Relaxed structures: MgZnO2

In strained MgZnO2, one Zn atom in 7 was replaced by Cu, Ga or In. All runs used one cell of 28 atoms, in which the atoms and the lattice normal to the strained plane relaxed.

MgZnO2 (R-3m), under +1% of biaxial strain in the (0001) plane ({111} on the underlying cubic axes), relaxed in PBE (VASP):
{"group": "R-3m", "cell": {"a": 3.072, "c": 14.726}, "sites": [["Mg", "3b", 0, 0, 0.5], ["O", "6c", 0, 0, 0.2473], ["Zn", "3a", 0, 0, 0]]}

Cu substituting for Zn in MgZnO2 (R-3m), under +1% of biaxial strain in the (0001) plane ({111} on the underlying cubic axes), 1 in 7, spin-polarized, relaxed in PBE (VASP):
{"group": "R-3", "cell": {"a": 8.128, "c": 14.698}, "sites": [["Cu", "3a", 0, 0, 0], ["Mg", "3b", 0, 0, 0.5], ["Mg", "18f", 0.0484, 0.811, 0.166], ["O", "6c", 0, 0, 0.2472], ["O", "18f", 0.0475, 0.8094, 0.4194], ["O", "18f", 0.0487, 0.8101, 0.9138], ["Zn", "18f", 0.0478, 0.8092, 0.6668]]}

Ga substituting for Zn in MgZnO2 (R-3m), under +1% of biaxial strain in the (0001) plane ({111} on the underlying cubic axes), 1 in 7, relaxed in PBE (VASP):
{"group": "R-3", "cell": {"a": 8.128, "c": 14.862}, "sites": [["Ga", "3a", 0, 0, 0], ["Mg", "3b", 0, 0, 0.5], ["Mg", "18f", 0.0481, 0.8087, 0.1673], ["O", "6c", 0, 0, 0.2466], ["O", "18f", 0.047, 0.8178, 0.9163], ["O", "18f", 0.0488, 0.8092, 0.4206], ["Zn", "18f", 0.0446, 0.8104, 0.6665]]}

In substituting for Zn in MgZnO2 (R-3m), under +1% of biaxial strain in the (0001) plane ({111} on the underlying cubic axes), 1 in 7, relaxed in PBE (VASP):
{"group": "R-3", "cell": {"a": 8.128, "c": 15.094}, "sites": [["In", "3a", 0, 0, 0], ["Mg", "3b", 0, 0, 0.5], ["Mg", "18f", 0.0494, 0.8081, 0.1686], ["O", "6c", 0, 0, 0.2465], ["O", "18f", 0.0462, 0.8088, 0.4196], ["O", "18f", 0.0476, 0.8079, 0.9116], ["Zn", "18f", 0.0423, 0.8112, 0.6667]]}
